Ta3MoSe6Te2 (Pmm2)

Ta3MoSe6Te2 was built from W3MoSe6Te2 (Pmm2; itself made from WSe2 by substitution) by replacing W by Ta.

How was it computed?
VASP relaxed the cell in r2SCAN+D3(BJ), with PBE PAW potentials (Se, Mo_sv, Te, Ta_pv), a 450 eV cutoff, Gaussian smearing of 0.1 eV. That geometry also served for LDA (GPAW). A copy was also relaxed with rev-vdW-DF2 (Quantum ESPRESSO).

Computing times, on virtual CPUs of a shared Intel Xeon server
Method | k-points | One run
r2SCAN+D3(BJ) (VASP) | 9×2×5 | not given
r2SCAN+D3(BJ) (GPAW) | 9×2×5 | 3.4 min on 8 CPUs
rev-vdW-DF2 (Quantum ESPRESSO) | 9×2×5 | not given
LDA (GPAW) | 9×2×5 | 4.8 min on 2 CPUs
r2SCAN+rVV10 (VASP) | 9×2×5 | not given
One run is the wall time to compute the 12-atom cell from scratch, at fixed geometry with those k-points, plus any analysis of its bands, orbitals and charges, which differs between methods.

The density of states is a broadened average over interpolated bands, and can be 20% or more from the value at the Fermi level itself.

Where are the atoms?
data_Ta3MoSe6Te2
_symmetry_space_group_name_H-M 'Pmm2'
_symmetry_Int_Tables_number 25
_cell_length_a 3.471
_cell_length_b 13.252
_cell_length_c 6.042
_cell_angle_alpha 90
_cell_angle_beta 90
_cell_angle_gamma 90
loop_
_atom_site_label
_atom_site_fract_x
_atom_site_fract_y
_atom_site_fract_z
Se1 0 0.3768 0.6619
Se2 0.5 0.379 0.1688
Se3 0 0.1292 0.3313
Mo1 0 0.5 0.3342
Te1 0.5 0.1378 0.838
Ta1 0.5 0.5 0.8289
Ta2 0 0 0.6468
Ta3 0.5 0 0.1901

What does the calculation predict?
Property | Method and value
Formation energy (eV/atom) | r2SCAN+D3(BJ) gives −0.722, rev-vdW-DF2 gives −0.625
Volume per atom (Å³) | r2SCAN+D3(BJ) gives 23.16, rev-vdW-DF2 gives 22.96
Density of states within 0.4 eV of E_F (states/eV per atom) | r2SCAN+D3(BJ) gives 0.57, rev-vdW-DF2 gives 0.66, LDA gives 0.65

It has no band gap in r2SCAN+D3(BJ).